Computed properties of Ti2Mo2AlC3 (P3m1)

The starting structure is that of Ta4AlC3 (P6_3/mmc), with Ta replaced by equal parts of Ti and Mo in one ordered arrangement.

Our DFT code relaxed the cell in r2SCAN, with our DFT code's soft PAW datasets, plane waves to 500 eV, Gaussian smearing of 0.1 eV. A copy was also relaxed with the machine-learned potential SevenNet-0 and the hybrid HSE06 (our DFT code).

Computing times, on virtual CPUs of a shared Intel Xeon server
Method | k-points | One run
r2SCAN (our DFT code) | 13×13×2 | 2.6 min on 2 CPUs
r2SCAN (VASP) | 13×13×2 | not given
r2SCAN-L (VASP) | 13×13×2 | not given
HSE06 (our DFT code) | 12×12×2 | 2.5 min on 12 CPUs
SevenNet-0 | n/a | 1 s on 1 CPU
One run is the wall time to compute the 16-atom cell from scratch, at fixed geometry with those k-points, plus any analysis of its bands, orbitals and charges, which differs between methods.

The formation energy's elemental references include diamond-cubic C. HSE06 tends to make a metal's bands too wide and its moments too large, so a GGA is often nearer to measurement. The density of states is a broadened average over interpolated bands, and can be 20% or more from the value at the Fermi level itself.

The crystal is trigonal (P3m1). Its primitive cell in extended XYZ format, in Å:
16
Lattice="3.0382 0 0 -1.5191 2.6311 0 0 0 23.6668" pbc="T T T"
C 0 0 9.256
C 1.519 0.877 21.099
C 1.519 0.877 14.377
C 0 1.754 23.661
C 0 0 2.571
C 0 1.754 11.842
Al 0 0 17.723
Al 1.519 0.877 5.903
Ti 0 1.754 8.181
Ti 0 1.754 19.994
Ti 0 0 22.396
Ti 0 0 13.136
Mo 0 1.754 15.562
Mo 0 1.754 3.726
Mo 1.519 0.877 10.553
Mo 1.519 0.877 1.189

At 0 K, SevenNet-0 finds no imaginary vibration in a supercell of 64 atoms.

Property | r2SCAN | SevenNet-0 | HSE06
Formation energy (eV/atom) | −0.574 | −0.562 | −0.556
Bulk modulus (GPa) | n/a | 181 | n/a
Density of states within 0.4 eV of E_F (states/eV per atom) | 0.39 | n/a | 0.30

A sample of this composition has been made, with a cell that fits P63/mmc (Anasori et al., 2015).